Crystal record: Cu2AgC3N3S3 (Cm)

This crystal was modelled from CuCNS (R3m) by replacing 33.3% of the Cu by Ag in an ordered pattern.

Method
Our DFT code relaxed the cell in HSE06, with our DFT code's soft PAW datasets, plane waves to 420 eV, Gaussian smearing of 0.02 eV, and energies, forces and stresses corrected to twice the k-points along each axis by r2SCAN's change. A copy was also relaxed with r2SCAN (our DFT code) and the machine-learned potential PET-OMAD-S.

Computing times, on virtual CPUs of a shared AMD EPYC server
Method | k-points | One run
HSE06 (our DFT code) | 3×3×3 | 2 min on 1 CPU
r2SCAN (our DFT code) | 5×5×5 | 2 min on 1 CPU
LAK (VASP) | 5×5×5 | not given
r2SCAN-L (VASP) | 5×5×5 | not given
HSE03 (our DFT code) | 3×3×3 | 2.3 min on 1 CPU
PET-OMAD-S | n/a | under 1 s on 1 CPU
One run is the wall time to compute the 12-atom cell from scratch, at fixed geometry with those k-points, plus any analysis of its bands, orbitals and charges, which differs between methods. Semilocal runs correct the energies, forces and stresses of HSE06 (our DFT code) and HSE03 (our DFT code) for a coarse k-mesh, and a single run's time leaves them out.

The formation energy's elemental references include diamond-cubic C and the S8 molecule. The HSE06 k-mesh is coarse, which can put its gap about 0.05 eV off.

Structure
data_Cu2AgC3N3S3
_symmetry_space_group_name_H-M 'Cm'
_symmetry_Int_Tables_number 8
_cell_length_a 6.996
_cell_length_b 12.103
_cell_length_c 5.997
_cell_angle_alpha 90
_cell_angle_beta 111.91
_cell_angle_gamma 90
loop_
_atom_site_label
_atom_site_fract_x
_atom_site_fract_y
_atom_site_fract_z
C1 0.3223 0.1785 0.4486
C2 0.7879 0 0.4101
N1 0.3862 0.1772 0.6565
N2 0.8684 0 0.617
S1 0.229 0.18 0.1497
S2 0.6772 0 0.1123
Ag1 0.0156 0 0.0137
Cu1 0.4995 0.1698 0.0033

Properties
Property | Method and value
Band gap (eV) | HSE06 gives 3.31, r2SCAN gives 2.40
Formation energy (eV/atom) | HSE06 gives 0.143, r2SCAN gives 0.134, PET-OMAD-S gives 0.189
Volume per atom (Å³) | HSE06 gives 19.63, r2SCAN gives 18.62, PET-OMAD-S gives 18.09
Bulk modulus (GPa) | PET-OMAD-S gives 45

In HSE06 the gap is indirect.

Stability
At 0 K, HSE06 finds no imaginary vibration at the zone centre. In HSE06 it is unstable against its elements.